Relaxed structures: SrLiBiTe3

Superlattices of SrLiBiTe3 and SrLiSbTe3 were built with (010) interfaces. Each has n planes of Bi and then n of Sb, and n was varied. Indices refer to the conventional cell of the ordered crystal (P21/m). Each stands free: its atoms and lattice relaxed, so the two kinds of layer share one in-plane lattice. The two pure crystals are given unstrained, in the same structure.

Sr2Li2BiSbTe6 (Pm), 1 + 1 superlattice, relaxed in PBEsol (GPAW):
{"group": "Pm", "cell": {"a": 9.041, "b": 4.426, "c": 9.664, "beta": 103.8}, "sites": [["Bi", "1a", 0.6742, 0, 0.653], ["Li", "1a", 0.0878, 0, 0.0941], ["Li", "1b", 0.9154, 0.5, 0.9083], ["Sb", "1b", 0.3233, 0.5, 0.3451], ["Sr", "1a", 0.1933, 0, 0.7528], ["Sr", "1b", 0.8064, 0.5, 0.2501], ["Te", "1a", 0.1033, 0, 0.3877], ["Te", "1a", 0.5552, 0, 0.3275], ["Te", "1a", 0.775, 0, 0.9892], ["Te", "1b", 0.2282, 0.5, 0.0147], ["Te", "1b", 0.4336, 0.5, 0.6643], ["Te", "1b", 0.9045, 0.5, 0.6131]]}

Sr2Li2BiSbTe6 (Pm), 1 + 1 superlattice, relaxed in r2SCAN (VASP):
{"group": "Pm", "cell": {"a": 9.275, "b": 4.475, "c": 9.769, "beta": 103.87}, "sites": [["Bi", "1a", 0.6715, 0, 0.6545], ["Li", "1a", 0.0878, 0, 0.0919], ["Li", "1b", 0.9178, 0.5, 0.9115], ["Sb", "1b", 0.3254, 0.5, 0.3442], ["Sr", "1a", 0.1913, 0, 0.7486], ["Sr", "1b", 0.8063, 0.5, 0.2528], ["Te", "1a", 0.1077, 0, 0.3823], ["Te", "1a", 0.5556, 0, 0.3293], ["Te", "1a", 0.7817, 0, 0.9906], ["Te", "1b", 0.2228, 0.5, 0.0128], ["Te", "1b", 0.4337, 0.5, 0.6636], ["Te", "1b", 0.8983, 0.5, 0.618]]}

Sr2Li2BiSbTe6 (P-1), 2 + 2 superlattice, relaxed in PBEsol (GPAW):
{"group": "P-1", "cell": {"a": 8.852, "b": 9.064, "c": 9.643, "alpha": 103.74, "beta": 90.02, "gamma": 90.0}, "sites": [["Bi", "2i", 0.1252, 0.6746, 0.6537], ["Li", "2i", 0.1254, 0.0872, 0.0935], ["Li", "2i", 0.3753, 0.9151, 0.9083], ["Sb", "2i", 0.3756, 0.3248, 0.3467], ["Sr", "2i", 0.1256, 0.1938, 0.7504], ["Sr", "2i", 0.3757, 0.8083, 0.2491], ["Te", "2i", 0.1249, 0.7757, 0.9894], ["Te", "2i", 0.1294, 0.5585, 0.3269], ["Te", "2i", 0.1295, 0.1003, 0.3883], ["Te", "2i", 0.3751, 0.2271, 0.0143], ["Te", "2i", 0.3793, 0.4384, 0.6657], ["Te", "2i", 0.3794, 0.8997, 0.6139]]}

Sr2Li2BiSbTe6 (P-1), 2 + 2 superlattice, relaxed in r2SCAN (VASP):
{"group": "P-1", "cell": {"a": 8.953, "b": 9.288, "c": 9.756, "alpha": 76.18, "beta": 89.99, "gamma": 89.99}, "sites": [["Bi", "2i", 0.1252, 0.3279, 0.6554], ["Li", "2i", 0.1252, 0.9122, 0.0917], ["Li", "2i", 0.3767, 0.0837, 0.9097], ["Sb", "2i", 0.3753, 0.6733, 0.3465], ["Sr", "2i", 0.1253, 0.8069, 0.748], ["Sr", "2i", 0.3757, 0.191, 0.2522], ["Te", "2i", 0.1258, 0.2179, 0.9906], ["Te", "2i", 0.1287, 0.4408, 0.329], ["Te", "2i", 0.1294, 0.8947, 0.3837], ["Te", "2i", 0.375, 0.7782, 0.0123], ["Te", "2i", 0.3786, 0.5619, 0.6645], ["Te", "2i", 0.3794, 0.1054, 0.6185]]}

SrLiSbTe3 (P21/m), relaxed in PBEsol (GPAW):
{"group": "P2_1/m", "cell": {"a": 8.969, "b": 4.404, "c": 9.645, "beta": 104.17}, "sites": [["Li", "2e", 0.0864, 0.75, 0.094], ["Sb", "2e", 0.324, 0.25, 0.3486], ["Sr", "2e", 0.196, 0.75, 0.7537], ["Te", "2e", 0.1007, 0.75, 0.389], ["Te", "2e", 0.2295, 0.25, 0.0155], ["Te", "2e", 0.4421, 0.25, 0.6667]]}

SrLiSbTe3 (P21/m), relaxed in r2SCAN (VASP):
{"group": "P2_1/m", "cell": {"a": 9.217, "b": 4.456, "c": 9.749, "beta": 104.19}, "sites": [["Li", "2e", 0.087, 0.75, 0.0909], ["Sb", "2e", 0.3269, 0.25, 0.3481], ["Sr", "2e", 0.1941, 0.75, 0.7499], ["Te", "2e", 0.1066, 0.75, 0.3839], ["Te", "2e", 0.2226, 0.25, 0.0127], ["Te", "2e", 0.4415, 0.25, 0.6654]]}
